Computed properties of RuNi2AgCu4 (R-3m)

The starting structure is that of RuNiAl2 (Fm-3m), with half of the Ru replaced by Ag and Al replaced by Cu in one ordered arrangement.

Structure relaxed by r2SCAN in the program VASP. Also run on that structure: BEEF-vdW (VASP). Relaxed separately: PBEsol (VASP) and the machine-learned potential SevenNet-0.

Computing times, on virtual CPUs of a shared Intel Xeon server
Method | k-points | One run
r2SCAN (VASP) | 10×10×10 | not given
PBEsol (VASP) | 10×10×10 | not given
BEEF-vdW (VASP) | 10×10×10 | not given
SevenNet-0 | n/a | under 1 s on 1 CPU
PBEsol+DMFT (w2dynamics) | 10×10×10 | 8.9 min on 16 CPUs
One run is the wall time to compute the 8-atom cell from scratch, at fixed geometry with those k-points, plus any analysis of its bands, orbitals and charges, which differs between methods. DMFT's k-points and times are for primitive cells, which can have fewer atoms, and one run covers its bands and all the iterations of its loop.

A machine-learned potential finds that this structure, once disturbed, distorts and gains at least 47 meV per atom. r2SCAN tends to overstate a metal's moments. BEEF-vdW is a GGA with nonlocal correlation for dispersion forces, fitted with surface chemistry in mind. The density of states is a broadened average over interpolated bands, and can be 20% or more from the value at the Fermi level itself. The spins were started parallel, and another order may lie lower.

data_RuNi2AgCu4
_symmetry_space_group_name_H-M 'R-3m'
_symmetry_Int_Tables_number 166
_cell_length_a 4.115
_cell_length_b 4.115
_cell_length_c 20.194
_cell_angle_alpha 90
_cell_angle_beta 90
_cell_angle_gamma 120
loop_
_atom_site_label
_atom_site_fract_x
_atom_site_fract_y
_atom_site_fract_z
Ni1 0 0 0.2465
Cu1 0 0 0.3758
Cu2 0 0 0.1254
Ru1 0 0 0.5
Ag1 0 0 0

Formation energy (eV/atom): r2SCAN gives 0.245, PBEsol gives 0.243, SevenNet-0 gives 0.203
Spin moment per atom (μB): r2SCAN gives 0.29, PBEsol gives 0.18, BEEF-vdW gives 0.23
Volume per atom (Å³): r2SCAN gives 12.34, PBEsol gives 12.11, SevenNet-0 gives 12.73
Density of states at E_F (states/eV per atom): r2SCAN gives 0.64, PBEsol gives 0.97, BEEF-vdW gives 0.84

It has no band gap in r2SCAN, and the states at the Fermi level are mainly Ni d, Ru d and Cu d. Dynamical mean-field theory (PBEsol+DMFT in w2dynamics; U = 8.5 eV and J = 0.93 eV on Ni d; U = 4.7 eV and J = 0.62 eV on Ru d) describes the paramagnet at 600 K. Such results depend on U and J. The paramagnet is a Fermi liquid. It has a mass enhancement of 1.7 and no large unscreened d moment.

At 0 K, SevenNet-0 finds almost no stiffness against one strain. In r2SCAN it is unstable against its elements.